Computed properties of Hf2NbO6 (P-3m1)

This crystal was derived from Hf2ZrO6 (P-3m1; itself made from HfO2 by substitution) by replacing Zr by Ti, then replacing Ti by Nb.

Method
PBEsol: plane-wave DFT (VASP), gave the structure
MACE-MPA-0: machine-learned potential, relaxed for itself

Computing times, on virtual CPUs of a shared server
Method | k-points | One run
PBEsol (VASP) | 10×10×4 | 2.1 min on 1 CPU
SCAN (VASP) | 10×10×4 | 4.8 min on 2 CPUs
MACE-MPA-0 | n/a | under 1 s on 1 CPU
One run is the wall time to compute the 9-atom cell from scratch, at fixed geometry with those k-points, plus any analysis of its bands, orbitals and charges, which differs between methods.

A machine-learned potential finds that this structure, once disturbed, distorts and gains at least 16 meV per atom. The density of states is a broadened average over interpolated bands, and can be 20% or more from the value at the Fermi level itself.

Structure
The crystal is trigonal (P-3m1). Its primitive cell in extended XYZ format, in Å:
9
Lattice="3.5249 0 0 -1.7624 3.0526 0 0 0 8.7039" pbc="T T T"
O 0 2.035 8.002
O 0 0 6.549
O 0 0 2.154
O 1.762 1.018 0.702
O 1.762 1.018 5.075
O 0 2.035 3.629
Nb 0 0 0
Hf 0 2.035 5.814
Hf 1.762 1.018 2.89

Properties
Property | Method and value
Formation energy (eV/atom) | PBEsol gives −3.214, MACE-MPA-0 gives −3.268
Volume per atom (Å³) | PBEsol gives 10.41, MACE-MPA-0 gives 10.80
Bulk modulus (GPa) | MACE-MPA-0 gives 272
Density of states at E_F (states/eV per atom) | PBEsol gives 0.68

It has no band gap in PBEsol, and the states at the Fermi level are mainly Nb d.

Stability
At 0 K, MACE-MPA-0 finds it unstable, with imaginary vibration in a supercell of 36 atoms (down to 173i cm⁻¹).